Crystal record: Si7Ge3CSn3 (Cm)

Si7Ge3CSn3 was built from Si7Ge4Sn3 (Cm; itself made from Si by substitution) by replacing 25% of the Ge by C in an ordered pattern.

Method
Structure relaxed by PBE in the program VASP. Relaxed separately: the machine-learned potential PET-MAD-S 1.6.

Computing times, on virtual CPUs of a shared server
Method | k-points | One run
PBE (VASP) | 8×8×4 | 3.5 min on 8 CPUs
SCAN (VASP) | 8×8×4 | 3 min on 12 CPUs
PET-MAD-S 1.6 | n/a | under 1 s on 1 CPU
One run is the wall time to compute the 14-atom cell from scratch, at fixed geometry with those k-points, plus any analysis of its bands, orbitals and charges, which differs between methods.

The density of states is a broadened average over interpolated bands, and can be 20% or more from the value at the Fermi level itself. The formation energy's elemental references include diamond-cubic C.

Structure
data_Si7Ge3CSn3
_symmetry_space_group_name_H-M 'Cm'
_symmetry_Int_Tables_number 8
_cell_length_a 17.419
_cell_length_b 3.985
_cell_length_c 9.714
_cell_angle_alpha 90
_cell_angle_beta 112.08
_cell_angle_gamma 90
loop_
_atom_site_label
_atom_site_fract_x
_atom_site_fract_y
_atom_site_fract_z
Si1 0.8629 0 0.0611
Si2 0.8599 0 0.8191
Si3 0.144 0 0.6836
Si4 0.7156 0 0.6635
Si5 0.3 0 0.384
Si6 0.0012 0 0.2271
Si7 0.5605 0 0.1697
C1 0.5544 0 0.9684
Ge1 0.4388 0 0.8043
Ge2 0.4428 0 0.5477
Ge3 0.0092 0 0.4857
Sn1 0.2863 0 0.1133
Sn2 0.1153 0 0.9326
Sn3 0.7091 0 0.3899

Properties
Formation energy (eV/atom): PBE gives 0.197, PET-MAD-S 1.6 gives 0.196
Volume per atom (Å³): PBE gives 22.32, PET-MAD-S 1.6 gives 21.78
Bulk modulus (GPa): PET-MAD-S 1.6 gives 75
Density of states within 0.4 eV of E_F (states/eV per atom): PBE gives 0.07

It has no band gap in PBE.

Stability
At 0 K, PET-MAD-S 1.6 finds no imaginary vibration in a supercell of 28 atoms. In PBE it is unstable against its elements.